Relaxed structures: Ti2Si3C5

One point defect at a time was put into Ti2Si3C5: C vacancy (next to 1 Si and 3 Ti); Si-on-Ti antisite. The perfect cell has 50 atoms. Its lattice was held, and the atoms relaxed.

A neutral C vacancy (next to 1 Si and 3 Ti) in Ti2Si3C5 (Imm2), 50-atom cell, relaxed in r2SCAN:
49
Lattice="6.3041 0 4.4308 3.1521 0 -8.8616 -4.7281 8.1651 2.2154" pbc="T T T"
Ti 1.575 3.336 -7.672
C 4.737 1.492 -6.591
C -1.575 8.159 -6.608
Si 3.153 1.546 -5.55
Si 6.314 1.535 -5.533
Ti 0.102 4.944 -5.518
Ti 3.073 4.933 -5.517
Si 0 8.151 -5.52
C 6.341 3.13 -4.494
C 3.172 3.158 -4.543
C 3.15 0.009 -4.407
C 6.307 0.002 -4.393
C 0.007 6.642 -4.369
Si 1.574 0.01 -3.329
Si 4.722 0.007 -3.325
Si 7.881 0.016 -3.309
Ti 1.584 3.233 -3.306
Ti 4.738 3.223 -3.29
Si -1.582 6.624 -3.316
Si 1.584 6.62 -3.3
C -1.608 5.032 -2.287
C 1.604 5.017 -2.294
C 4.843 5.023 -2.329
C 1.57 1.502 -2.166
C 4.723 1.493 -2.164
C 7.878 1.538 -2.176
Si -0.007 1.531 -1.102
Si 3.149 1.518 -1.115
Si 6.301 1.546 -1.114
Ti -0.007 4.931 -1.066
Ti 3.208 4.932 -1.084
C -0.049 3.119 -0.061
C 3.154 3.129 -0.106
C 6.293 3.164 -0.104
C 6.3 0.002 0.025
C -3.162 6.673 0.024
C -0.001 6.671 0.027
C 3.153 6.668 0.048
Ti 1.567 3.211 1.123
Ti 4.721 3.235 1.145
Si -1.583 6.598 1.072
Si 1.563 6.629 1.091
C 1.472 5.014 2.082
C 4.731 1.492 2.264
C -1.579 8.137 2.259
Ti 3.093 4.935 3.349
Si 0.004 8.154 3.333
C 0 6.644 4.484
Si 1.591 6.624 5.534

A neutral C vacancy (next to 1 Si and 3 Ti) in Ti2Si3C5 (Imm2), 50-atom cell, relaxed in PBEsol:
49
Lattice="6.2877 0 4.409 3.1438 0 -8.818 -4.7158 8.1522 2.2045" pbc="T T T"
Ti 1.57 3.341 -7.622
C 4.725 1.495 -6.565
C -1.571 8.148 -6.581
Si 3.145 1.546 -5.528
Si 6.297 1.536 -5.509
Ti 0.101 4.936 -5.486
Ti 3.07 4.922 -5.485
Si -0.001 8.138 -5.499
C 6.327 3.125 -4.458
C 3.165 3.159 -4.519
C 3.141 0.009 -4.391
C 6.29 0.002 -4.376
C 0.005 6.627 -4.352
Si 1.571 0.008 -3.317
Si 4.708 0.004 -3.313
Si 7.86 0.017 -3.299
Ti 1.582 3.237 -3.285
Ti 4.725 3.228 -3.264
Si -1.58 6.609 -3.301
Si 1.58 6.606 -3.286
C -1.606 5.019 -2.265
C 1.602 5.005 -2.276
C 4.833 5.016 -2.305
C 1.566 1.506 -2.163
C 4.71 1.495 -2.161
C 7.857 1.544 -2.174
Si -0.007 1.533 -1.102
Si 3.14 1.515 -1.113
Si 6.285 1.548 -1.113
Ti -0.004 4.911 -1.056
Ti 3.201 4.915 -1.069
C 3.145 3.124 -0.097
C 6.28 3.168 -0.103
C 6.284 0.003 0.019
C -0.055 3.115 -0.05
C -0.005 6.648 0.022
C -3.151 6.652 0.02
C 3.144 6.653 0.041
Ti 1.56 3.215 1.124
Ti 4.71 3.24 1.144
Si -1.578 6.572 1.075
Si 1.559 6.618 1.081
C 1.467 5.007 2.08
C 4.718 1.497 2.244
C -1.575 8.12 2.241
Ti 3.079 4.916 3.339
Si 0.004 8.142 3.31
C 0.001 6.63 4.456
Si 1.587 6.613 5.505
